HgZnSSe (Pm)

The starting structure is that of ZnS (P6_3mc), with 1/2 of the Zn replaced by Hg and 1/2 of the S replaced by Se in one ordered arrangement.

Method
Structure relaxed by HSE06 in our DFT code. Also run on that structure: r2SCAN+SOC (our DFT code). Relaxed separately: r2SCAN (our DFT code).

Computing times, on virtual CPUs of a shared AMD EPYC server
Method | k-points | One run
HSE06 (our DFT code) | 4×7×4 | 70 s on 4 CPUs
HSE06 (VASP) | 3×4×3 | not given
r2SCAN (our DFT code) | 4×7×4 | 1.8 min on 1 CPU
r2SCAN+SOC (our DFT code) | 4×7×4 | 81 s on 2 CPUs
One run is the wall time to compute the 8-atom cell from scratch, at fixed geometry with those k-points, plus any analysis of its bands, orbitals and charges, which differs between methods. Semilocal runs correct the energies, forces and stresses of HSE06 (VASP) for a coarse k-mesh, and a single run's time leaves them out.

The formation energy's elemental references include the S8 molecule.

Structure
data_HgZnSSe
_symmetry_space_group_name_H-M 'Pm'
_symmetry_Int_Tables_number 6
_cell_length_a 6.691
_cell_length_b 4.081
_cell_length_c 7.15
_cell_angle_alpha 90
_cell_angle_beta 90.04
_cell_angle_gamma 90
loop_
_atom_site_label
_atom_site_fract_x
_atom_site_fract_y
_atom_site_fract_z
S1 0.6331 0.5 0.6874
S2 0.6125 0 0.1478
Zn1 0.986 0.5 0.6741
Zn2 0.5127 0 0.8317
Se1 0.1379 0 0.8109
Se2 0.1136 0.5 0.3536
Hg1 0.9951 0 0.1508
Hg2 0.509 0.5 0.3435

Stability
At 0 K, PBEsol in our DFT code finds no imaginary vibration at the zone centre.

Properties
Property | HSE06 | r2SCAN | r2SCAN+SOC
Band gap (eV) | 0.98 | 0.45 | 0.42
Formation energy (eV/atom) | −0.572 | −0.549 | n/a
Volume per atom (Å³) | 24.41 | 24.18 | n/a
Harmonic-mean electron mass (m_e) | n/a | 0.079 | 0.075
Harmonic-mean hole mass (m_e) | n/a | 0.18 | 0.16

In HSE06 the gap is direct; the valence edge is mainly Se p; the conduction edge is mainly Hg s, S s and Zn s. Local-orbital LDA in the program GPAW disagrees on the band gap, giving 0.00 eV. vdW-DF2 typically makes a semiconductor's gap 1.0 eV too narrow. VdW-DF2 in the program VASP disagrees on the band gap, giving 0.00 eV.